Relaxed structures: HfTaNb2N4

In HfTaNb2N4, every Hf atom was replaced by Ti or Zr. Each began in the structure of HfTaNb2N4, and the atoms and the lattice relaxed within its symmetry.

HfTaNb2N4 (P4mm), relaxed in PBEsol (our DFT code):
{"group": "P4mm", "cell": {"a": 3.099, "c": 8.933}, "sites": [["Hf", "1b", 0.5, 0.5, 0.51], ["N", "1a", 0, 0, 0.4882], ["N", "1a", 0, 0, 0.9919], ["N", "1b", 0.5, 0.5, 0.2586], ["N", "1b", 0.5, 0.5, 0.7605], ["Nb", "1a", 0, 0, 0.7461], ["Nb", "1b", 0.5, 0.5, 0.0086], ["Ta", "1a", 0, 0, 0.236]]}

HfTaNb2N4 (P4mm), relaxed in r2SCAN+SOC (our DFT code):
{"group": "P4mm", "cell": {"a": 3.101, "c": 9.09}, "sites": [["Hf", "1b", 0.5, 0.5, 0.5125], ["N", "1a", 0, 0, 0.4836], ["N", "1a", 0, 0, 0.9877], ["N", "1b", 0.5, 0.5, 0.2632], ["N", "1b", 0.5, 0.5, 0.7652], ["Nb", "1a", 0, 0, 0.7418], ["Nb", "1b", 0.5, 0.5, 0.0139], ["Ta", "1a", 0, 0, 0.2322]]}

HfTaNb2N4 (P4mm), relaxed in OFR2 (VASP):
{"group": "P4mm", "cell": {"a": 3.095, "c": 9.033}, "sites": [["Hf", "1b", 0.5, 0.5, 0.5118], ["N", "1a", 0, 0, 0.4848], ["N", "1a", 0, 0, 0.988], ["N", "1b", 0.5, 0.5, 0.2629], ["N", "1b", 0.5, 0.5, 0.7644], ["Nb", "1a", 0, 0, 0.7421], ["Nb", "1b", 0.5, 0.5, 0.0128], ["Ta", "1a", 0, 0, 0.2332]]}

TiTaNb2N4 (P4mm), relaxed in r2SCAN (our DFT code):
{"group": "P4mm", "cell": {"a": 3.06, "c": 8.912}, "sites": [["N", "1a", 0, 0, 0.4878], ["N", "1a", 0, 0, 0.9882], ["N", "1b", 0.5, 0.5, 0.2665], ["N", "1b", 0.5, 0.5, 0.7566], ["Nb", "1a", 0, 0, 0.732], ["Nb", "1b", 0.5, 0.5, 0.0143], ["Ta", "1a", 0, 0, 0.2427], ["Ti", "1b", 0.5, 0.5, 0.5119]]}

TiTaNb2N4 (P4mm), relaxed in PBEsol (our DFT code):
{"group": "P4mm", "cell": {"a": 3.056, "c": 8.763}, "sites": [["N", "1a", 0, 0, 0.491], ["N", "1a", 0, 0, 0.9916], ["N", "1b", 0.5, 0.5, 0.2634], ["N", "1b", 0.5, 0.5, 0.7531], ["Nb", "1a", 0, 0, 0.7366], ["Nb", "1b", 0.5, 0.5, 0.0091], ["Ta", "1a", 0, 0, 0.2456], ["Ti", "1b", 0.5, 0.5, 0.5096]]}

TiTaNb2N4 (P4mm), relaxed in r2SCAN+SOC (our DFT code):
{"group": "P4mm", "cell": {"a": 3.06, "c": 8.913}, "sites": [["N", "1a", 0, 0, 0.4877], ["N", "1a", 0, 0, 0.9882], ["N", "1b", 0.5, 0.5, 0.2665], ["N", "1b", 0.5, 0.5, 0.7566], ["Nb", "1a", 0, 0, 0.7319], ["Nb", "1b", 0.5, 0.5, 0.0144], ["Ta", "1a", 0, 0, 0.2428], ["Ti", "1b", 0.5, 0.5, 0.5119]]}

TiTaNb2N4 (P4mm), relaxed in OFR2 (VASP):
{"group": "P4mm", "cell": {"a": 3.056, "c": 8.872}, "sites": [["N", "1a", 0, 0, 0.4885], ["N", "1a", 0, 0, 0.988], ["N", "1b", 0.5, 0.5, 0.2663], ["N", "1b", 0.5, 0.5, 0.7564], ["Nb", "1a", 0, 0, 0.733], ["Nb", "1b", 0.5, 0.5, 0.0132], ["Ta", "1a", 0, 0, 0.2429], ["Ti", "1b", 0.5, 0.5, 0.5117]]}

ZrTaNb2N4 (P4mm), relaxed in r2SCAN (our DFT code):
{"group": "P4mm", "cell": {"a": 3.113, "c": 9.097}, "sites": [["N", "1a", 0, 0, 0.4837], ["N", "1a", 0, 0, 0.989], ["N", "1b", 0.5, 0.5, 0.2599], ["N", "1b", 0.5, 0.5, 0.7666], ["Nb", "1a", 0, 0, 0.7418], ["Nb", "1b", 0.5, 0.5, 0.013], ["Ta", "1a", 0, 0, 0.2337], ["Zr", "1b", 0.5, 0.5, 0.5123]]}

ZrTaNb2N4 (P4mm), relaxed in PBEsol (our DFT code):
{"group": "P4mm", "cell": {"a": 3.108, "c": 8.941}, "sites": [["N", "1a", 0, 0, 0.4884], ["N", "1a", 0, 0, 0.9925], ["N", "1b", 0.5, 0.5, 0.2562], ["N", "1b", 0.5, 0.5, 0.7622], ["Nb", "1a", 0, 0, 0.7454], ["Nb", "1b", 0.5, 0.5, 0.0083], ["Ta", "1a", 0, 0, 0.2377], ["Zr", "1b", 0.5, 0.5, 0.5094]]}

ZrTaNb2N4 (P4mm), relaxed in r2SCAN+SOC (our DFT code):
{"group": "P4mm", "cell": {"a": 3.113, "c": 9.098}, "sites": [["N", "1a", 0, 0, 0.4835], ["N", "1a", 0, 0, 0.989], ["N", "1b", 0.5, 0.5, 0.26], ["N", "1b", 0.5, 0.5, 0.7667], ["Nb", "1a", 0, 0, 0.7418], ["Nb", "1b", 0.5, 0.5, 0.0131], ["Ta", "1a", 0, 0, 0.2337], ["Zr", "1b", 0.5, 0.5, 0.5123]]}

ZrTaNb2N4 (P4mm), relaxed in OFR2 (VASP):
{"group": "P4mm", "cell": {"a": 3.109, "c": 9.049}, "sites": [["N", "1a", 0, 0, 0.4846], ["N", "1a", 0, 0, 0.9891], ["N", "1b", 0.5, 0.5, 0.2594], ["N", "1b", 0.5, 0.5, 0.7662], ["Nb", "1a", 0, 0, 0.7423], ["Nb", "1b", 0.5, 0.5, 0.0121], ["Ta", "1a", 0, 0, 0.2345], ["Zr", "1b", 0.5, 0.5, 0.5119]]}

TiTaNb2N4 (P4mm), held on the lattice of HfTaNb2N4, relaxed in r2SCAN (our DFT code):
{"group": "P4mm", "cell": {"a": 3.102, "c": 9.089}, "sites": [["N", "1a", 0, 0, 0.4877], ["N", "1a", 0, 0, 0.9893], ["N", "1b", 0.5, 0.5, 0.2658], ["N", "1b", 0.5, 0.5, 0.7558], ["Nb", "1a", 0, 0, 0.7303], ["Nb", "1b", 0.5, 0.5, 0.0164], ["Ta", "1a", 0, 0, 0.2423], ["Ti", "1b", 0.5, 0.5, 0.5124]]}

TiTaNb2N4 (P4mm), held on the lattice of HfTaNb2N4, relaxed in PBEsol (our DFT code):
{"group": "P4mm", "cell": {"a": 3.098, "c": 8.935}, "sites": [["N", "1a", 0, 0, 0.4906], ["N", "1a", 0, 0, 0.9917], ["N", "1b", 0.5, 0.5, 0.2631], ["N", "1b", 0.5, 0.5, 0.7533], ["Nb", "1a", 0, 0, 0.735], ["Nb", "1b", 0.5, 0.5, 0.0108], ["Ta", "1a", 0, 0, 0.2453], ["Ti", "1b", 0.5, 0.5, 0.5103]]}

TiTaNb2N4 (P4mm), held on the lattice of HfTaNb2N4, relaxed in r2SCAN+SOC (our DFT code):
{"group": "P4mm", "cell": {"a": 3.101, "c": 9.09}, "sites": [["N", "1a", 0, 0, 0.4877], ["N", "1a", 0, 0, 0.9892], ["N", "1b", 0.5, 0.5, 0.2659], ["N", "1b", 0.5, 0.5, 0.7559], ["Nb", "1a", 0, 0, 0.7303], ["Nb", "1b", 0.5, 0.5, 0.0165], ["Ta", "1a", 0, 0, 0.2423], ["Ti", "1b", 0.5, 0.5, 0.5124]]}

TiTaNb2N4 (P4mm), held on the lattice of HfTaNb2N4, relaxed in OFR2 (VASP):
{"group": "P4mm", "cell": {"a": 3.096, "c": 9.032}, "sites": [["N", "1a", 0, 0, 0.4883], ["N", "1a", 0, 0, 0.9887], ["N", "1b", 0.5, 0.5, 0.2657], ["N", "1b", 0.5, 0.5, 0.7561], ["Nb", "1a", 0, 0, 0.7317], ["Nb", "1b", 0.5, 0.5, 0.0148], ["Ta", "1a", 0, 0, 0.2426], ["Ti", "1b", 0.5, 0.5, 0.5122]]}
